Relaxed structures: HfZrNb2O8

One point defect at a time was put into HfZrNb2O8: O vacancy (next to 2 Hf, 1 Nb and 1 Zr); O vacancy (next to 2 Nb and 1 Zr); O vacancy (next to 3 Nb and 1 Zr). The perfect cell has 24 atoms. Its lattice was held, and the atoms relaxed.

A neutral O vacancy (next to 2 Hf, 1 Nb and 1 Zr) in HfZrNb2O8 (Pm), 24-atom cell, relaxed in PBEsol (VASP):
23
Lattice="1.5575 -3.2791 5.1162 -1.5575 -3.2791 -5.1162 6.2512 0 -5.1168" pbc="T T T"
O 3.251 -3.279 -8.636
O 0.003 -3.279 -6.127
O 3.941 -3.279 -6.108
Zr 1.906 -3.279 -5.209
Nb 5.793 -3.279 -5.224
O 2.65 -4.894 -4.163
O 2.65 -1.664 -4.163
O 0.812 -3.279 -3.398
O 4.789 -3.279 -3.428
Hf 5.516 -4.925 -2.464
Hf 5.516 -1.633 -2.464
Nb 1.615 -4.887 -2.408
Nb 1.615 -1.671 -2.408
O -0.398 -4.929 -1.597
O 3.531 -4.886 -1.576
O 3.531 -1.672 -1.576
O -0.398 -1.63 -1.597
O 1.538 -3.279 -0.965
Nb 7.314 -3.279 -0.209
Zr 3.511 -3.279 -0.079
O 0.278 -4.889 0.83
O 0.278 -1.669 0.83
O 2.456 -3.279 1.724

A neutral O vacancy (next to 2 Nb and 1 Zr) in HfZrNb2O8 (Pm), 24-atom cell, relaxed in PBEsol (VASP):
23
Lattice="1.5575 -3.2791 5.1162 -1.5575 -3.2791 -5.1162 6.2512 0 -5.1168" pbc="T T T"
O 3.234 -3.279 -8.627
O 3.964 -3.279 -6.152
O 0.007 -3.279 -5.95
Zr 1.935 -3.279 -5.264
Nb 5.856 -3.279 -5.281
O 2.538 -4.864 -4.184
O 2.538 -1.694 -4.184
O 4.811 -3.279 -3.517
Hf 5.487 -4.91 -2.476
Hf 5.487 -1.648 -2.476
Nb 1.566 -4.784 -2.42
Nb 1.566 -1.775 -2.42
O -0.385 -4.988 -1.605
O 3.481 -4.899 -1.641
O 3.481 -1.659 -1.641
O -0.385 -1.57 -1.605
O 5.484 -3.279 -0.973
O 1.55 -3.279 -0.903
Zr 3.485 -3.279 -0.079
Nb 7.403 -3.279 -0.146
O 0.347 -4.928 0.879
O 0.347 -1.63 0.879
O 2.576 -3.279 1.79

A neutral O vacancy (next to 3 Nb and 1 Zr) in HfZrNb2O8 (Pm), 24-atom cell, relaxed in PBEsol (VASP):
23
Lattice="1.5575 -3.2791 5.1162 -1.5575 -3.2791 -5.1162 6.2512 0 -5.1168" pbc="T T T"
O 3.223 -3.279 -8.597
O -0.015 -3.279 -6.11
O 3.968 -3.279 -6.09
Nb 5.981 -3.279 -5.323
Zr 1.933 -3.279 -5.189
O 2.589 -4.909 -4.149
O 2.589 -1.649 -4.149
O 4.946 -3.279 -3.505
O 0.796 -3.279 -3.358
Nb 1.564 -4.891 -2.398
Hf 5.488 -4.932 -2.441
Nb 1.564 -1.667 -2.398
Hf 5.488 -1.626 -2.441
O -0.373 -4.874 -1.594
O 3.498 -4.906 -1.596
O -0.373 -1.684 -1.594
O 3.498 -1.652 -1.596
O 5.552 -3.279 -0.972
Zr 3.375 -3.279 -0.165
Nb 7.404 -3.279 -0.108
O 0.303 -5.002 0.857
O 0.303 -1.556 0.857
O 2.36 -3.279 1.655
